Cubic Ba2GdSbO6 from first principles

The starting structure is Materials Project mp-753668.

Method
VASP relaxed the atoms and the lattice in PBE+U, with PBE PAW potentials (O, Sb, Ba_sv_GW, Gd), a 520 eV cutoff, Gaussian smearing of 0.05 eV, U = 6 eV on Gd f and 5×5×5 k-points along the computed cell's own vectors. The spins are collinear and spin–orbit coupling is left out, so no moment has an orbital part. An atom's moment is the part within a sphere round it, so the atoms' moments needn't add up to the cell's. In a test, a search of spin orders like the one below ended with antiparallel spins for three in four known antiferromagnets, and with parallel ones for seven in eight ferromagnets.

Computing times, on virtual CPUs of a shared server
Method | k-points | Work | Runs | Total CPU time
PBE+U (VASP) | 5×5×5 | 1 cell of 10 atoms, relaxed | 6 | 3.3 h
A total includes any relaxation, mostly from another method's geometry, and further runs for band edges, spin states, other properties or references, whose cells and meshes can differ.

The PBE+U formation energy is against the pure elements, each relaxed by the same method. It includes the fitted corrections of Wang et al. (2021) that the Materials Project uses: −0.687 eV for each O. In a test on known compounds, such values lay typically 0.05 eV per atom from measured enthalpies, and over 0.18 in one case of ten. It doesn't show whether the crystal is stable against other compounds.

Structure
The crystal is cubic, Fm-3m (No. 225), with a = 8.570 Å. These and the sites are of the conventional cell, and the computed one has 10 atoms.

Element | Site | Position | Spin moment in PBE+U (μB)
O | 24e | 0, 0, 0.2351 | −0.01
Sb | 4a | 0, 0, 0 | 0.00
Ba | 8c | 1/4, 1/4, 1/4 | 0.00
Gd | 4b | 0, 0, 1/2 | 6.83

Results
Net spin moment of the 10-atom cell: PBE+U gives 7.00 μB
Formation energy: PBE+U gives −3.069 eV/atom
Volume: PBE+U gives 15.74 Å³ per atom

In PBE+U the state given has parallel spins, and a gap at the computed k-points. Its spins started with sizes of 7 μB on Gd. The crystal was first relaxed from a start with parallel spins, and two other patterns of signs were then tried at that geometry. The first state is the one given. The nearest other had antiparallel spins that cancel, and lay within 1 meV per atom of Gd of it, above or below. So small a difference leaves the true order open. The relaxation kept the symmetry of the atoms and their starting spins. Any distortions of under 0.02 Å were then averaged out.

Experiment
The measured lattice constant a is 8.47517 Å at 295 K (Koskelo et al., 2022; one of 2 reports), while PBE+U gives 8.570 Å.